Trigonal KTlBa2Br6 from first principles

This crystal was built from KTlPb2Br6 (R3) by replacing Pb by Ba.

Structure relaxed by HSE06 in the program VASP. Relaxed separately: r2SCAN (VASP) and the machine-learned potential PET-OMAD-S.

Computing times, on virtual CPUs of a shared Intel Xeon server
Method | k-points | One run
HSE06 (VASP) | 2×2×2 | not given
r2SCAN (VASP) | 4×4×4 | not given
SCAN (GPAW) | 4×4×4 | 19 min on 6 CPUs
sX-LDA (VASP) | 2×2×2 | not given
PET-OMAD-S | n/a | under 1 s on 1 CPU
One run is the wall time to compute the 10-atom cell from scratch, at fixed geometry with those k-points, plus any analysis of its bands, orbitals and charges, which differs between methods. Semilocal runs correct the energies, forces and stresses of HSE06 (VASP) and sX-LDA (VASP) for a coarse k-mesh, and a single run's time leaves them out.

Spin-orbit coupling is left out of the properties listed below, though the crystal holds Tl. The formation energy's elemental references include the Br2 molecule. Optical values are for the mean permittivity over polarisations, from direct transitions, broadened by 0.1 eV or more, and lack excitons, local fields and phonons. They have a k-mesh of their own (6×6×6), which can leave them a few per cent off. For HSE06 they come from its own bands, often on a coarser mesh. The onset of absorption is not the band gap. In tests on known crystals, it was typically 23% too low in PBEsol and 8% too low in r2SCAN, but 9% too high with the hybrid HSE06. In tests on transparent crystals, the index at 589 nm was typically 11% too high in PBEsol and 6% too high in r2SCAN, and 3 or 4% off with the hybrid HSE06. The HSE06 k-mesh is coarse, which can put its gap about 0.1 eV off.

The crystal is trigonal (R3). Its primitive cell in extended XYZ format, in Å:
10
Lattice="4.1703 2.4077 7.2416 -4.1703 2.4077 7.2416 0 -4.8154 7.2416" pbc="T T T"
K 0 0 0.132
Br -3.112 0.22 9.743
Br 1.747 2.585 9.743
Br 1.365 -2.805 9.743
Br -1.112 -2.186 13.36
Br -1.337 2.056 13.36
Br 2.449 0.13 13.36
Tl 0 0 10.998
Ba 0 0 15.498
Ba 0 0 4.647

K has 6 Br at 3.31 to 3.39 Å; Ba has 6 Br at 3.20 to 3.25 Å; Tl has 6 Br at 3.36 to 3.41 Å.

Property | Method and value
Band gap (eV) | HSE06 gives 5.24, r2SCAN gives 4.70
Formation energy (eV/atom) | HSE06 gives −2.054, r2SCAN gives −2.175, PET-OMAD-S gives −1.903
Volume per atom (Å³) | HSE06 gives 43.63, r2SCAN gives 42.83, PET-OMAD-S gives 41.12
Onset of strong absorption (10 per μm), in eV | HSE06 gives 5.42, r2SCAN gives 4.91
Reflectance at 589 nm (%) | HSE06 gives 7.1, r2SCAN gives 8.2
Refractive index at 589 nm | HSE06 gives 1.72, r2SCAN gives 1.80

In HSE06 the gap is direct; the valence edge is mainly Br p and Tl s.

At 0 K, PET-OMAD-S finds no imaginary vibration in a supercell of 80 atoms.